Relaxed structures: Hf2Zr2NbC3N2

Biaxial strain was applied to Hf2Zr2NbC3N2 in the (100) plane. Positive strain is tensile. Indices refer to the conventional cell of the ordered crystal (Imm2). The atoms and the rest of the lattice relaxed, so that the only stress is the imposed one.

Hf2Zr2NbC3N2 (Imm2), -1.5% biaxial strain in the (100) plane, relaxed in r2SCAN (VASP):
{"group": "Imm2", "cell": {"a": 3.285, "b": 4.501, "c": 15.982}, "sites": [["C", "2b", 0, 0.5, 0.4013], ["C", "2b", 0, 0.5, 0.5998], ["C", "2b", 0, 0.5, 0.8015], ["Hf", "2a", 0, 0, 0.2016], ["Hf", "2a", 0, 0, 0.9992], ["N", "2b", 0, 0.5, 0.0002], ["N", "2b", 0, 0.5, 0.1983], ["Nb", "2a", 0, 0, 0.3974], ["Zr", "2a", 0, 0, 0.5986], ["Zr", "2a", 0, 0, 0.8022]]}

Hf2Zr2NbC3N2 (Imm2), -1.5% biaxial strain in the (100) plane, relaxed in PBEsol (VASP):
{"group": "Imm2", "cell": {"a": 3.262, "b": 4.473, "c": 15.865}, "sites": [["C", "2b", 0, 0.5, 0.4009], ["C", "2b", 0, 0.5, 0.5999], ["C", "2b", 0, 0.5, 0.8023], ["Hf", "2a", 0, 0, 0.2014], ["Hf", "2a", 0, 0, 0.9993], ["N", "2b", 0, 0.5, 0.1986], ["N", "2b", 0, 0.5, 0.9993], ["Nb", "2a", 0, 0, 0.3982], ["Zr", "2a", 0, 0, 0.5986], ["Zr", "2a", 0, 0, 0.8015]]}

Hf2Zr2NbC3N2 (Imm2), -3% biaxial strain in the (100) plane, relaxed in r2SCAN (VASP):
{"group": "Imm2", "cell": {"a": 3.314, "b": 4.433, "c": 15.739}, "sites": [["C", "2b", 0, 0.5, 0.4012], ["C", "2b", 0, 0.5, 0.5999], ["C", "2b", 0, 0.5, 0.8015], ["Hf", "2a", 0, 0, 0.2017], ["Hf", "2a", 0, 0, 0.9991], ["N", "2b", 0, 0.5, 0.0003], ["N", "2b", 0, 0.5, 0.1982], ["Nb", "2a", 0, 0, 0.3976], ["Zr", "2a", 0, 0, 0.5985], ["Zr", "2a", 0, 0, 0.8021]]}

Hf2Zr2NbC3N2 (Imm2), -3% biaxial strain in the (100) plane, relaxed in PBEsol (VASP):
{"group": "Imm2", "cell": {"a": 3.293, "b": 4.405, "c": 15.623}, "sites": [["C", "2b", 0, 0.5, 0.4008], ["C", "2b", 0, 0.5, 0.6], ["C", "2b", 0, 0.5, 0.8023], ["Hf", "2a", 0, 0, 0.2015], ["Hf", "2a", 0, 0, 0.9991], ["N", "2b", 0, 0.5, 0.1985], ["N", "2b", 0, 0.5, 0.9995], ["Nb", "2a", 0, 0, 0.3985], ["Zr", "2a", 0, 0, 0.5986], ["Zr", "2a", 0, 0, 0.8013]]}

Hf2Zr2NbC3N2 (Imm2), -4.5% biaxial strain in the (100) plane, relaxed in r2SCAN (VASP):
{"group": "Imm2", "cell": {"a": 3.346, "b": 4.364, "c": 15.495}, "sites": [["C", "2b", 0, 0.5, 0.4011], ["C", "2b", 0, 0.5, 0.5999], ["C", "2b", 0, 0.5, 0.8015], ["Hf", "2a", 0, 0, 0.2018], ["Hf", "2a", 0, 0, 0.9991], ["N", "2b", 0, 0.5, 0.0003], ["N", "2b", 0, 0.5, 0.1981], ["Nb", "2a", 0, 0, 0.3979], ["Zr", "2a", 0, 0, 0.5984], ["Zr", "2a", 0, 0, 0.8018]]}

Hf2Zr2NbC3N2 (Imm2), -4.5% biaxial strain in the (100) plane, relaxed in PBEsol (VASP):
{"group": "Imm2", "cell": {"a": 3.326, "b": 4.337, "c": 15.382}, "sites": [["C", "2b", 0, 0.5, 0.4007], ["C", "2b", 0, 0.5, 0.6001], ["C", "2b", 0, 0.5, 0.8024], ["Hf", "2a", 0, 0, 0.2016], ["Hf", "2a", 0, 0, 0.999], ["N", "2b", 0, 0.5, 0.1984], ["N", "2b", 0, 0.5, 0.9996], ["Nb", "2a", 0, 0, 0.3988], ["Zr", "2a", 0, 0, 0.5984], ["Zr", "2a", 0, 0, 0.801]]}

Hf2Zr2NbC3N2 (Imm2), -4.5% biaxial strain in the (100) plane, other dimensions held, relaxed in r2SCAN (VASP):
{"group": "Imm2", "cell": {"a": 3.257, "b": 4.364, "c": 15.495}, "sites": [["C", "2b", 0, 0.5, 0.4011], ["C", "2b", 0, 0.5, 0.6], ["C", "2b", 0, 0.5, 0.8017], ["Hf", "2a", 0, 0, 0.2016], ["Hf", "2a", 0, 0, 0.9992], ["N", "2b", 0, 0.5, 0.1983], ["N", "2b", 0, 0.5, 0.9998], ["Nb", "2a", 0, 0, 0.3982], ["Zr", "2a", 0, 0, 0.5986], ["Zr", "2a", 0, 0, 0.8016]]}

Hf2Zr2NbC3N2 (Imm2), -4.5% biaxial strain in the (100) plane, other dimensions held, relaxed in PBEsol (VASP):
{"group": "Imm2", "cell": {"a": 3.233, "b": 4.337, "c": 15.382}, "sites": [["C", "2b", 0, 0.5, 0.4007], ["C", "2b", 0, 0.5, 0.6001], ["C", "2b", 0, 0.5, 0.8025], ["Hf", "2a", 0, 0, 0.2014], ["Hf", "2a", 0, 0, 0.9992], ["N", "2b", 0, 0.5, 0.1985], ["N", "2b", 0, 0.5, 0.9992], ["Nb", "2a", 0, 0, 0.399], ["Zr", "2a", 0, 0, 0.5986], ["Zr", "2a", 0, 0, 0.8008]]}
